Relaxed structures: Au

Hydrostatic pressure was applied to Au. The atoms and the lattice relaxed at each pressure.

Au (Fm-3m), at 4 GPa, relaxed in r2SCAN (GPAW):
{"group": "Fm-3m", "cell": {"a": 4.112}, "sites": [["Au", "4a", 0, 0, 0]]}

Au (Fm-3m), at 8 GPa, relaxed in r2SCAN (GPAW):
{"group": "Fm-3m", "cell": {"a": 4.083}, "sites": [["Au", "4a", 0, 0, 0]]}

Au (Fm-3m), at 16 GPa, relaxed in PBE (Quantum ESPRESSO):
{"group": "Fm-3m", "cell": {"a": 4.034}, "sites": [["Au", "4a", 0, 0, 0]]}

Au (Fm-3m), at 16 GPa, relaxed in r2SCAN (GPAW):
{"group": "Fm-3m", "cell": {"a": 4.034}, "sites": [["Au", "4a", 0, 0, 0]]}
